Relaxed structures: Pt16ZrSn15

A second Zr atom was put on Sn sites at different distances from the first, in Zr-doped PtSn. All runs used one cell of 32 atoms, in which the atoms and the lattice relaxed.

Pt16ZrSn15 (P-6m2), relaxed in r2SCAN (our DFT code):
{"group": "P-6m2", "cell": {"a": 8.287, "c": 10.943}, "sites": [["Pt", "2h", "1/3", "2/3", 0.1258], ["Pt", "2h", "1/3", "2/3", 0.3736], ["Pt", "6n", 0.331, 0.1655, 0.3754], ["Pt", "6n", 0.3352, 0.1676, 0.1238], ["Sn", "1b", 0, 0, 0.5], ["Sn", "2i", "2/3", "1/3", 0.2596], ["Sn", "3j", 0.0024, 0.5012, 0], ["Sn", "3k", 0.002, 0.501, 0.5], ["Sn", "6n", 0.1652, 0.3304, 0.2476], ["Zr", "1a", 0, 0, 0]]}

Pt16ZrSn15 (P-6m2), relaxed in PBEsol (our DFT code):
{"group": "P-6m2", "cell": {"a": 8.259, "c": 10.871}, "sites": [["Pt", "2h", "1/3", "2/3", 0.1257], ["Pt", "2h", "1/3", "2/3", 0.3738], ["Pt", "6n", 0.331, 0.1655, 0.3753], ["Pt", "6n", 0.3347, 0.1674, 0.1238], ["Sn", "1b", 0, 0, 0.5], ["Sn", "2i", "2/3", "1/3", 0.2587], ["Sn", "3j", 0.0023, 0.5011, 0], ["Sn", "3k", 0.0017, 0.5008, 0.5], ["Sn", "6n", 0.1653, 0.3307, 0.2478], ["Zr", "1a", 0, 0, 0]]}

Pt16ZrSn15 (P-6m2), relaxed in rev-vdW-DF2 (CP2K):
{"group": "P-6m2", "cell": {"a": 8.433, "c": 11.03}, "sites": [["Pt", "2h", "1/3", "2/3", 0.1257], ["Pt", "2h", "1/3", "2/3", 0.3739], ["Pt", "6n", 0.3302, 0.1651, 0.1232], ["Pt", "6n", 0.3314, 0.1657, 0.375], ["Sn", "1b", 0, 0, 0.5], ["Sn", "2i", "2/3", "1/3", 0.2577], ["Sn", "3j", 0.0017, 0.5008, 0], ["Sn", "3k", 0.0013, 0.5007, 0.5], ["Sn", "6n", 0.1654, 0.3308, 0.248], ["Zr", "1a", 0, 0, 0]]}

Pt8ZrSn7 (C2/m), close pair, relaxed in r2SCAN (our DFT code):
{"group": "C2/m", "cell": {"a": 14.406, "b": 8.286, "c": 10.935, "beta": 90.11}, "sites": [["Pt", "4g", 0, 0.2454, 0], ["Pt", "4h", 0, 0.2469, 0.5], ["Pt", "4i", 0.2471, 0.5, 0.7491], ["Pt", "4i", 0.2488, 0.5, 0.5026], ["Pt", "4i", 0.2492, 0, 0.998], ["Pt", "4i", 0.2496, 0, 0.75], ["Pt", "8j", 0.0007, 0.2506, 0.7488], ["Sn", "4i", 0.0828, 0, 0.8719], ["Sn", "4i", 0.0834, 0.5, 0.8864], ["Sn", "4i", 0.084, 0.5, 0.3679], ["Sn", "8j", 0.1662, 0.2456, 0.6224], ["Sn", "8j", 0.1664, 0.2467, 0.1275], ["Zr", "4i", 0.0841, 0, 0.3731]]}

Pt8ZrSn7 (C2/m), close pair, relaxed in PBEsol (our DFT code):
{"group": "C2/m", "cell": {"a": 14.355, "b": 8.256, "c": 10.86, "beta": 90.11}, "sites": [["Pt", "4g", 0, 0.2451, 0], ["Pt", "4h", 0, 0.2457, 0.5], ["Pt", "4i", 0.2471, 0.5, 0.7492], ["Pt", "4i", 0.249, 0.5, 0.5026], ["Pt", "4i", 0.2493, 0, 0.9982], ["Pt", "4i", 0.2499, 0, 0.75], ["Pt", "8j", 0.0006, 0.2503, 0.7487], ["Sn", "4i", 0.083, 0, 0.8719], ["Sn", "4i", 0.0832, 0.5, 0.8855], ["Sn", "4i", 0.0838, 0.5, 0.369], ["Sn", "8j", 0.1663, 0.2457, 0.6226], ["Sn", "8j", 0.1664, 0.2469, 0.1274], ["Zr", "4i", 0.0842, 0, 0.373]]}

Pt8ZrSn7 (Pmm2), middle pair, relaxed in r2SCAN (our DFT code):
{"group": "Pmm2", "cell": {"a": 4.172, "b": 10.935, "c": 7.147}, "sites": [["Pt", "2g", 0, 0.1241, 0.0024], ["Pt", "2g", 0, 0.3738, 0.998], ["Pt", "2h", 0.5, 0.1232, 0.4968], ["Pt", "2h", 0.5, 0.3757, 0.502], ["Sn", "1b", 0, 0.5, 0.6669], ["Sn", "1c", 0.5, 0, 0.1627], ["Sn", "1d", 0.5, 0.5, 0.1629], ["Sn", "2g", 0, 0.2568, 0.3386], ["Sn", "2h", 0.5, 0.2451, 0.8316], ["Zr", "1a", 0, 0, 0.6688]]}

Pt8ZrSn7 (Pmm2), middle pair, relaxed in PBEsol (our DFT code):
{"group": "Pmm2", "cell": {"a": 4.157, "b": 10.861, "c": 7.121}, "sites": [["Pt", "2g", 0, 0.1241, 0.002], ["Pt", "2g", 0, 0.3739, 0.9979], ["Pt", "2h", 0.5, 0.1232, 0.4973], ["Pt", "2h", 0.5, 0.3756, 0.502], ["Sn", "1b", 0, 0.5, 0.6666], ["Sn", "1c", 0.5, 0, 0.1628], ["Sn", "1d", 0.5, 0.5, 0.1631], ["Sn", "2g", 0, 0.2561, 0.3383], ["Sn", "2h", 0.5, 0.2454, 0.8319], ["Zr", "1a", 0, 0, 0.6689]]}

Pt8ZrSn7 (P-6m2), far pair, relaxed in r2SCAN (our DFT code):
{"group": "P-6m2", "cell": {"a": 8.3, "c": 5.469}, "sites": [["Pt", "2i", "2/3", "1/3", 0.2538], ["Pt", "6n", 0.1663, 0.3326, 0.2468], ["Sn", "1b", 0, 0, 0.5], ["Sn", "3j", 0.3367, 0.1683, 0], ["Sn", "3k", 0.0069, 0.5035, 0.5], ["Zr", "1c", "1/3", "2/3", 0]]}

Pt8ZrSn7 (P-6m2), far pair, relaxed in PBEsol (our DFT code):
{"group": "P-6m2", "cell": {"a": 8.269, "c": 5.433}, "sites": [["Pt", "2h", "1/3", "2/3", 0.2464], ["Pt", "6n", 0.3331, 0.1665, 0.2531], ["Sn", "1a", 0, 0, 0], ["Sn", "3j", 0.5031, 0.0063, 0], ["Sn", "3k", 0.1683, 0.3365, 0.5], ["Zr", "1f", "2/3", "1/3", 0.5]]}

Pt8ZrSn7 (P-6m2), far pair, relaxed in rev-vdW-DF2 (CP2K):
{"group": "P-6m2", "cell": {"a": 8.435, "c": 5.511}, "sites": [["Pt", "2i", "2/3", "1/3", 0.2465], ["Pt", "6n", 0.1685, 0.337, 0.2538], ["Sn", "1a", 0, 0, 0], ["Sn", "3j", 0.0061, 0.503, 0], ["Sn", "3k", 0.3358, 0.1679, 0.5], ["Zr", "1d", "1/3", "2/3", 0.5]]}
